Relaxed structures: AgCuTl2Cl6

In AgCuTl2Cl6, one Tl atom in 8 was replaced by Ga, Ge or Pb. All runs used one cell of 40 atoms, in which the atoms and the lattice relaxed.

AgCuTl2Cl6 (I4/mmm), relaxed in PBEsol:
{"group": "I4/mmm", "cell": {"a": 6.869, "c": 9.773}, "sites": [["Ag", "2a", 0, 0, 0], ["Cl", "4e", 0, 0, 0.2541], ["Cl", "8h", 0.2395, 0.2395, 0.5], ["Cu", "2b", 0, 0, 0.5], ["Tl", "4d", 0, 0.5, 0.25]]}

Ga substituting for Tl in AgCuTl2Cl6 (I4/mmm), 1 in 8, relaxed in PBEsol (doubtful: the cell's symmetry or starting geometry may have kept it from a lower structure):
{"group": "I-42m", "cell": {"a": 9.704, "c": 19.512}, "sites": [["Ag", "8i", 0.2498, 0.2498, 0.125], ["Cl", "8i", 0.2463, 0.2463, 0.4963], ["Cl", "8i", 0.2495, 0.2495, 0.2541], ["Cl", "16j", 0.0081, 0.2472, 0.3758], ["Cl", "16j", 0.0093, 0.2509, 0.8758], ["Cu", "8i", 0.2491, 0.2491, 0.3753], ["Ga", "2b", 0, 0, 0.5], ["Tl", "2a", 0, 0, 0], ["Tl", "4c", 0, 0.5, 0], ["Tl", "4d", 0, 0.5, 0.25], ["Tl", "4e", 0, 0, 0.2509]]}

Ga substituting for Tl in AgCuTl2Cl6 (I4/mmm), 1 in 8, relaxed in r2SCAN (doubtful: the cell's symmetry or starting geometry may have kept it from a lower structure):
{"group": "I-42m", "cell": {"a": 9.782, "c": 20.565}, "sites": [["Ag", "8i", 0.2494, 0.2494, 0.625], ["Cl", "8i", 0.2443, 0.2443, 0.5066], ["Cl", "8i", 0.2499, 0.2499, 0.2435], ["Cl", "16j", 0.019, 0.2502, 0.8763], ["Cl", "16j", 0.0191, 0.249, 0.3747], ["Cu", "8i", 0.2498, 0.2498, 0.3755], ["Ga", "2b", 0, 0, 0.5], ["Tl", "2a", 0, 0, 0], ["Tl", "4c", 0, 0.5, 0], ["Tl", "4d", 0, 0.5, 0.25], ["Tl", "4e", 0, 0, 0.2506]]}

Ge substituting for Tl in AgCuTl2Cl6 (I4/mmm), 1 in 8, relaxed in PBEsol (doubtful: the cell's symmetry or starting geometry may have kept it from a lower structure):
{"group": "I-42m", "cell": {"a": 9.622, "c": 20.404}, "sites": [["Ag", "8i", 0.2447, 0.2447, 0.6238], ["Cl", "8i", 0.1984, 0.1984, 0.5058], ["Cl", "8i", 0.2483, 0.2483, 0.7438], ["Cl", "16j", 0.0142, 0.2499, 0.8887], ["Cl", "16j", 0.0209, 0.2513, 0.3652], ["Cu", "8i", 0.2467, 0.2467, 0.8739], ["Ge", "2b", 0, 0, 0.5], ["Tl", "2a", 0, 0, 0], ["Tl", "4c", 0, 0.5, 0], ["Tl", "4d", 0, 0.5, 0.25], ["Tl", "4e", 0, 0, 0.2532]]}

Ge substituting for Tl in AgCuTl2Cl6 (I4/mmm), 1 in 8, relaxed in r2SCAN (doubtful: the cell's symmetry or starting geometry may have kept it from a lower structure):
{"group": "I-42m", "cell": {"a": 9.716, "c": 21.21}, "sites": [["Ag", "8i", 0.2426, 0.2426, 0.6239], ["Cl", "8i", 0.1951, 0.1951, 0.5086], ["Cl", "8i", 0.2481, 0.2481, 0.7407], ["Cl", "16j", 0.0154, 0.2485, 0.8899], ["Cl", "16j", 0.0258, 0.2547, 0.3644], ["Cu", "8i", 0.2451, 0.2451, 0.8752], ["Ge", "2b", 0, 0, 0.5], ["Tl", "2a", 0, 0, 0], ["Tl", "4c", 0, 0.5, 0], ["Tl", "4d", 0, 0.5, 0.25], ["Tl", "4e", 0, 0, 0.2531]]}

Pb substituting for Tl in AgCuTl2Cl6 (I4/mmm), 1 in 8, relaxed in PBEsol:
{"group": "I-42m", "cell": {"a": 9.73, "c": 19.515}, "sites": [["Ag", "8i", 0.248, 0.248, 0.1257], ["Cl", "8i", 0.2316, 0.2316, 0.4969], ["Cl", "8i", 0.2485, 0.2485, 0.2547], ["Cl", "16j", 0.0063, 0.2405, 0.3764], ["Cl", "16j", 0.0113, 0.253, 0.8793], ["Cu", "8i", 0.2468, 0.2468, 0.3759], ["Pb", "2b", 0, 0, 0.5], ["Tl", "2a", 0, 0, 0], ["Tl", "4c", 0, 0.5, 0], ["Tl", "4d", 0, 0.5, 0.25], ["Tl", "4e", 0, 0, 0.2467]]}

Pb substituting for Tl in AgCuTl2Cl6 (I4/mmm), 1 in 8, relaxed in r2SCAN:
{"group": "I-42m", "cell": {"a": 9.841, "c": 19.914}, "sites": [["Ag", "8i", 0.2481, 0.2481, 0.1258], ["Cl", "8i", 0.2299, 0.2299, 0.4988], ["Cl", "8i", 0.2484, 0.2484, 0.2528], ["Cl", "16j", 0.0092, 0.2418, 0.3753], ["Cl", "16j", 0.0139, 0.2529, 0.8798], ["Cu", "8i", 0.247, 0.247, 0.3756], ["Pb", "2b", 0, 0, 0.5], ["Tl", "2a", 0, 0, 0], ["Tl", "4c", 0, 0.5, 0], ["Tl", "4d", 0, 0.5, 0.25], ["Tl", "4e", 0, 0, 0.2465]]}
